Crystal record: Mg4InSn (P4/mmm)

Mg4InSn was derived from Mg4GaSn (P4/mmm) by replacing Ga by In.

How was it computed?
The geometry is from r2SCAN (VASP, 450 eV cutoff) under symmetry constraints. Values from PBEsol (VASP), the machine-learned potential PET-MAD-S 1.6 and MS-B86bl (VASP) follow a separate relaxation.

Computing times, on virtual CPUs of a shared Intel Xeon server
Method | k-points | One run
r2SCAN (VASP) | 8×8×5 | not given
r2SCAN (GPAW) | 8×8×5 | 3.2 min on 8 CPUs
PBEsol (VASP) | 8×8×5 | not given
MS-B86bl (VASP) | 8×8×5 | not given
r2SCAN+SOC (VASP) | 8×8×5 | not given
HSE06 (VASP) | 8×8×6 | not given
PET-MAD-S 1.6 | n/a | under 1 s on 1 CPU
One run is the wall time to compute the 6-atom cell from scratch, at fixed geometry with those k-points, plus any analysis of its bands, orbitals and charges, which differs between methods. HSE06 (VASP) takes its exact exchange from every second k-point along each axis.

MS-B86bl is a meta-GGA “made simple”, meant for molecules on metals. The density of states is a broadened average over interpolated bands, and can be 20% or more from the value at the Fermi level itself.

Where are the atoms?
The crystal is tetragonal, P4/mmm (No. 123), with a = 4.761 Å, c = 6.826 Å. Its sites are Mg 4i (0, 1/2, 0.248); In 1a (0, 0, 0); Sn 1d (1/2, 1/2, 1/2).

What does the calculation predict?
Property | Method and value
Formation energy (eV/atom) | r2SCAN gives −0.156, PBEsol gives −0.114, PET-MAD-S 1.6 gives −0.173, MS-B86bl gives −0.104
Volume per atom (Å³) | r2SCAN gives 25.79, PBEsol gives 25.62, PET-MAD-S 1.6 gives 25.77, MS-B86bl gives 26.54
Bulk modulus (GPa) | PBEsol gives 41, PET-MAD-S 1.6 gives 40
Density of states at E_F (states/eV per atom) | r2SCAN gives 0.30, PBEsol gives 0.31, MS-B86bl gives 0.31
Shear modulus (GPa) | PBEsol gives 22, PET-MAD-S 1.6 gives 28
Debye temperature from elasticity (K) | PBEsol gives 278, PET-MAD-S 1.6 gives 313
Highest phonon at Γ (cm⁻¹) | PBEsol gives 232, PET-MAD-S 1.6 gives 259

It has no band gap in r2SCAN, and the states at the Fermi level are mainly In p and Sn p. It has none in HSE06 either.

What is known of its stability?
At 0 K, PBEsol finds no imaginary vibration at the zone centre.